Relaxed structures: SrPb2F6

Films of SrPb2F6 were cut with (001), (100) or (110) faces. Each has the bulk's composition, and bare surfaces. Indices refer to the conventional cell of the ordered crystal (Immm). On the cubic axes of the simpler crystal in which Sr and Pb aren't told apart, (001) is of the type {110}, (100) is of the type {110} and (110) is of the type {111}. The in-plane lattice was held at the bulk's, and all atoms relaxed.

SrPb2F6 (Immm), relaxed in r2SCAN+rVV10 (our DFT code):
{"group": "Immm", "cell": {"a": 4.136, "b": 5.854, "c": 12.402}, "sites": [["F", "4h", 0, 0.2561, 0.5], ["F", "8l", 0, 0.2471, 0.1643], ["Pb", "4i", 0, 0, 0.3342], ["Sr", "2a", 0, 0, 0]]}

SrPb2F6 (Immm), relaxed in LDA (SIESTA):
{"group": "Immm", "cell": {"a": 4.095, "b": 5.794, "c": 12.268}, "sites": [["F", "4h", 0, 0.2574, 0.5], ["F", "8l", 0, 0.2465, 0.1641], ["Pb", "4i", 0, 0, 0.3343], ["Sr", "2a", 0, 0, 0]]}

The (001) surface of SrPb2F6 (Immm), 12.4 Å film, relaxed in r2SCAN+rVV10 (our DFT code):
18
Lattice="4.1369 0 0 0 5.8534 0 0 0 23.3147" pbc="T T F"
Pb 0 0 6.61
F 2.068 1.367 6.672
F 2.068 4.487 6.672
F 0 1.441 8.526
Sr 2.068 2.927 8.491
F 0 4.413 8.526
Pb 0 0 10.645
F 2.068 1.486 10.588
F 2.068 4.368 10.588
F 0 1.441 12.727
Pb 2.068 2.927 12.669
F 0 4.412 12.727
Sr 0 0 14.823
F 2.068 1.486 14.788
F 2.068 4.367 14.788
F 0 1.56 16.643
F 0 4.293 16.643
Pb 2.068 2.927 16.705

The (001) surface of SrPb2F6 (Immm), 12.4 Å film, relaxed in LDA (SIESTA):
18
Lattice="4.096 0 0 0 5.7948 0 0 0 23.3147" pbc="T T F"
Pb 0 0 6.665
F 2.048 1.361 6.71
F 2.048 4.434 6.71
Sr 2.048 2.897 8.529
F 0 1.449 8.575
F 0 4.346 8.575
F 2.048 1.472 10.593
F 2.048 4.323 10.593
Pb 0 0 10.656
F 0 1.425 12.721
Pb 2.048 2.897 12.659
F 0 4.37 12.721
F 2.048 1.449 14.74
F 2.048 4.346 14.74
Sr 0 0 14.786
F 0 1.536 16.605
Pb 2.048 2.897 16.65
F 0 4.258 16.605

The (100) surface of SrPb2F6 (Immm), 8.3 Å film, relaxed in HSE06 (our DFT code):
36
Lattice="12.5243 0 0 0 5.9041 0 0 0 19.209" pbc="T T F"
F 0 1.604 6.519
Pb 2.03 2.952 6.545
Pb 10.494 2.952 6.545
F 0 4.3 6.519
F 4.321 1.513 6.572
F 8.203 1.513 6.572
F 4.321 4.391 6.572
F 8.203 4.391 6.572
Sr 6.262 2.952 6.759
F 2.069 1.496 8.338
F 10.455 1.496 8.338
F 2.069 4.408 8.338
F 10.455 4.408 8.338
Sr 0 0 8.394
Pb 4.19 0 8.354
Pb 8.335 0 8.354
F 6.262 1.515 8.711
F 6.262 4.389 8.711
F 0 1.437 10.498
F 0 4.467 10.498
Sr 6.262 2.952 10.815
F 4.193 1.456 10.871
F 8.331 1.456 10.871
Pb 2.072 2.952 10.855
Pb 10.452 2.952 10.855
F 4.193 4.448 10.871
F 8.331 4.448 10.871
Sr 0 0 12.45
F 1.941 1.439 12.637
F 10.583 1.439 12.637
F 1.941 4.465 12.637
F 10.583 4.465 12.637
Pb 4.232 0 12.664
Pb 8.293 0 12.664
F 6.262 1.348 12.69
F 6.262 4.556 12.69

The (100) surface of SrPb2F6 (Immm), 8.3 Å film, relaxed in PBEsol (our DFT code):
36
Lattice="12.4059 0 0 0 5.8549 0 0 0 19.209" pbc="T T F"
F 4.247 1.518 6.592
F 8.159 1.518 6.592
F 0 1.575 6.563
Pb 2.035 2.927 6.592
Pb 10.37 2.927 6.592
F 0 4.279 6.563
F 4.247 4.337 6.592
F 8.159 4.337 6.592
Sr 6.203 2.927 6.776
Sr 0 0 8.418
Pb 4.148 0 8.402
Pb 8.258 0 8.402
F 2.054 1.484 8.416
F 10.352 1.484 8.416
F 2.054 4.371 8.416
F 10.352 4.371 8.416
F 6.203 1.501 8.707
F 6.203 4.354 8.707
F 0 1.426 10.502
F 0 4.428 10.502
F 4.149 1.444 10.793
F 8.257 1.444 10.793
Pb 2.055 2.927 10.807
Sr 6.203 2.927 10.791
Pb 10.351 2.927 10.807
F 4.149 4.411 10.793
F 8.257 4.411 10.793
Sr 0 0 12.433
Pb 4.167 0 12.617
Pb 8.238 0 12.617
F 1.956 1.409 12.617
F 6.203 1.352 12.646
F 10.45 1.409 12.617
F 1.956 4.446 12.617
F 10.45 4.446 12.617
F 6.203 4.503 12.646

The (100) surface of SrPb2F6 (Immm), 8.3 Å film, relaxed in r2SCAN (our DFT code):
36
Lattice="12.4623 0 0 0 5.8811 0 0 0 19.209" pbc="T T F"
F 0 1.594 6.548
F 0 4.287 6.548
F 4.276 1.514 6.603
F 8.186 1.514 6.603
Pb 2.036 2.941 6.557
Pb 10.427 2.941 6.557
F 4.276 4.367 6.603
F 8.186 4.367 6.603
Sr 6.231 2.941 6.765
Sr 0 0 8.408
Pb 4.165 0 8.405
Pb 8.297 0 8.405
F 2.058 1.499 8.373
F 10.404 1.499 8.373
F 2.058 4.382 8.373
F 10.404 4.382 8.373
F 6.231 1.504 8.715
F 6.231 4.377 8.715
F 0 1.437 10.494
F 0 4.444 10.494
F 4.173 1.441 10.836
F 8.289 1.441 10.836
Pb 2.066 2.941 10.804
Sr 6.231 2.941 10.801
Pb 10.396 2.941 10.804
F 4.173 4.44 10.836
F 8.289 4.44 10.836
Sr 0 0 12.444
F 1.955 1.426 12.606
F 10.507 1.426 12.606
F 1.955 4.455 12.606
F 10.507 4.455 12.606
Pb 4.195 0 12.652
Pb 8.267 0 12.652
F 6.231 1.346 12.661
F 6.231 4.535 12.661

The (100) surface of SrPb2F6 (Immm), 8.3 Å film, relaxed in r2SCAN+rVV10 (our DFT code):
36
Lattice="12.4003 0 0 0 5.8534 0 0 0 19.209" pbc="T T F"
F 4.246 1.508 6.615
F 8.154 1.508 6.615
F 0 1.581 6.559
Pb 2.033 2.927 6.565
Pb 10.367 2.927 6.565
F 0 4.272 6.559
F 4.246 4.345 6.615
F 8.154 4.345 6.615
Sr 6.2 2.927 6.77
Sr 0 0 8.416
Pb 4.143 0 8.429
Pb 8.257 0 8.429
F 2.047 1.496 8.393
F 10.353 1.496 8.393
F 2.047 4.357 8.393
F 10.353 4.357 8.393
F 6.2 1.496 8.718
F 6.2 4.357 8.718
F 0 1.43 10.491
F 0 4.423 10.491
F 4.153 1.43 10.816
F 8.247 1.43 10.816
Pb 2.057 2.927 10.78
Sr 6.2 2.927 10.793
Pb 10.343 2.927 10.78
F 4.153 4.423 10.816
F 8.247 4.423 10.816
Sr 0 0 12.439
Pb 4.167 0 12.644
Pb 8.233 0 12.644
F 6.2 1.345 12.65
F 1.954 1.419 12.594
F 10.446 1.419 12.594
F 1.954 4.435 12.594
F 10.446 4.435 12.594
F 6.2 4.508 12.65

The (100) surface of SrPb2F6 (Immm), 8.3 Å film, relaxed in LDA (SIESTA):
36
Lattice="12.2598 0 0 0 5.7948 0 0 0 19.209" pbc="T T F"
F 0 1.547 6.607
F 4.164 1.523 6.629
F 8.096 1.523 6.629
Pb 2.039 2.897 6.616
Pb 10.221 2.897 6.616
F 0 4.248 6.607
F 4.164 4.272 6.629
F 8.096 4.272 6.629
Sr 6.13 2.897 6.801
Sr 0 0 8.439
Pb 4.096 0 8.479
Pb 8.164 0 8.479
F 2.027 1.471 8.49
F 10.233 1.471 8.49
F 2.027 4.324 8.49
F 10.233 4.324 8.49
F 6.13 1.487 8.713
F 6.13 4.308 8.713
F 0 1.411 10.496
F 0 4.384 10.496
F 4.103 1.426 10.719
F 8.157 1.426 10.719
Pb 2.034 2.897 10.73
Pb 10.226 2.897 10.73
F 4.103 4.369 10.719
F 8.157 4.369 10.719
Sr 6.13 2.897 10.77
Sr 0 0 12.408
Pb 4.091 0 12.593
Pb 8.169 0 12.593
F 1.966 1.375 12.58
F 6.13 1.35 12.602
F 10.294 1.375 12.58
F 1.966 4.42 12.58
F 6.13 4.445 12.602
F 10.294 4.42 12.58

The (110) surface of SrPb2F6 (Immm), 10.1 Å film, relaxed in HSE06 (our DFT code):
27
Lattice="7.2311 -0.0029 0 -3.6122 6.2643 0 0 0 21.4929" pbc="T T F"
F 3.571 2.151 6.64
F 0.082 4.168 6.64
F 3.589 6.209 6.642
Pb 2.412 0.024 7.35
Pb -1.183 2.102 7.35
Sr 2.415 4.179 7.409
F 4.82 0.007 8.247
F -2.4 4.18 8.247
F 1.203 2.082 8.264
F 2.398 0.034 9.827
F -1.167 2.095 9.827
F 2.394 4.143 9.91
Sr 1.207 2.088 10.746
Pb 4.817 4.178 10.746
Pb 1.216 6.259 10.746
F 0.019 0.034 11.583
F 3.581 2.081 11.666
F 0.016 4.142 11.666
F 1.211 2.095 13.229
F 4.825 4.166 13.246
F 1.201 6.261 13.246
Pb 3.597 2.074 14.142
Pb 0.002 4.152 14.142
Sr 3.617 6.259 14.084
F 2.332 0.008 14.853
F -1.157 2.025 14.853
F 2.444 4.228 14.851

The (110) surface of SrPb2F6 (Immm), 10.1 Å film, relaxed in PBEsol (our DFT code):
27
Lattice="7.1645 0 0 -3.5764 6.208 0 0 0 21.4929" pbc="T T F"
F 3.551 2.131 6.663
F 0.074 4.14 6.663
F 3.559 6.158 6.664
Pb 2.388 0.019 7.373
Pb -1.176 2.079 7.373
Sr 2.393 4.141 7.435
F 4.78 0.007 8.26
F 1.198 2.072 8.283
F -2.38 4.145 8.26
F 2.376 0.033 9.841
F -1.158 2.076 9.841
F 2.373 4.106 9.911
Sr 1.197 2.07 10.746
Pb 4.776 4.143 10.746
Pb 1.206 6.206 10.746
F 0.02 0.034 11.582
F 3.551 2.065 11.652
F 0.017 4.107 11.652
F 1.196 2.069 13.21
F 4.778 4.134 13.233
F 1.197 6.203 13.233
Sr 0 0 14.057
Pb 3.569 2.062 14.12
Pb 0.005 4.122 14.12
F 2.319 0 14.83
F -1.157 2.01 14.83
F 2.422 4.19 14.829

The (110) surface of SrPb2F6 (Immm), 10.1 Å film, relaxed in r2SCAN (our DFT code):
27
Lattice="7.1968 -0.0005 0 -3.593 6.2357 0 0 0 21.4929" pbc="T T F"
F 3.565 2.142 6.67
F 0.077 4.158 6.67
F 3.574 6.184 6.672
Pb 2.4 0.02 7.362
Pb -1.181 2.089 7.362
Sr 2.405 4.161 7.429
F 4.798 0.011 8.257
F 1.2 2.077 8.275
F -2.385 4.163 8.257
F 2.386 0.033 9.826
F -1.162 2.084 9.826
F 2.385 4.127 9.918
Sr 1.202 2.079 10.746
Pb 4.797 4.16 10.746
Pb 1.21 6.234 10.746
F 0.018 0.032 11.575
F 3.566 2.074 11.667
F 0.017 4.125 11.667
F 1.203 2.082 13.218
F 4.802 4.147 13.236
F 1.196 6.231 13.236
Pb 3.584 2.069 14.131
Pb 0.004 4.139 14.131
Sr 3.603 6.233 14.064
F 2.327 0 14.823
F -1.161 2.016 14.823
F 2.433 4.21 14.821

The (110) surface of SrPb2F6 (Immm), 10.1 Å film, relaxed in r2SCAN+rVV10 (our DFT code):
27
Lattice="7.1614 0.0003 0 -3.5746 6.2055 0 0 0 21.4929" pbc="T T F"
F 3.55 2.133 6.677
F 0.076 4.141 6.677
F 3.557 6.154 6.678
Pb 2.388 0.019 7.369
Pb -1.176 2.079 7.369
Sr 2.393 4.141 7.439
F 4.775 0.013 8.264
F 1.196 2.069 8.283
F -2.373 4.144 8.264
F 2.374 0.033 9.829
F -1.156 2.074 9.829
F 2.374 4.108 9.919
Sr 1.196 2.07 10.746
Pb 4.776 4.14 10.746
Pb 1.203 6.205 10.746
F 0.018 0.031 11.574
F 3.548 2.065 11.664
F 0.018 4.106 11.664
F 1.197 2.071 13.21
F 4.779 4.127 13.229
F 1.19 6.201 13.229
Pb 3.568 2.061 14.124
Pb 0.004 4.12 14.124
Sr 3.586 6.204 14.054
F 6.004 2.007 14.816
F 2.422 4.19 14.815
F -1.258 6.204 14.816

The (110) surface of SrPb2F6 (Immm), 10.1 Å film, relaxed in LDA (SIESTA):
27
Lattice="7.0827 0.0045 0 -3.5317 6.1394 0 0 0 21.4929" pbc="T T F"
F 3.516 2.114 6.702
F 0.076 4.102 6.702
F 3.521 6.092 6.704
Pb 2.36 0.018 7.395
Pb -1.162 2.054 7.395
Sr 2.368 4.097 7.474
F 4.727 0.011 8.278
F 1.188 2.055 8.306
F -2.35 4.102 8.278
F 2.347 0.036 9.856
F -1.141 2.051 9.856
F 2.347 4.061 9.917
Pb 4.723 0.004 10.746
Sr 1.184 2.049 10.746
Pb -2.354 4.094 10.746
F 0.021 0.037 11.576
F 3.509 2.046 11.637
F 0.021 4.062 11.637
F 1.18 2.042 13.187
F 4.724 4.091 13.215
F 1.187 6.135 13.215
Sr 0 0 14.019
Pb 3.531 2.043 14.098
Pb 0.008 4.079 14.098
F 5.935 1.989 14.791
F 2.398 4.15 14.789
F -1.24 6.136 14.791
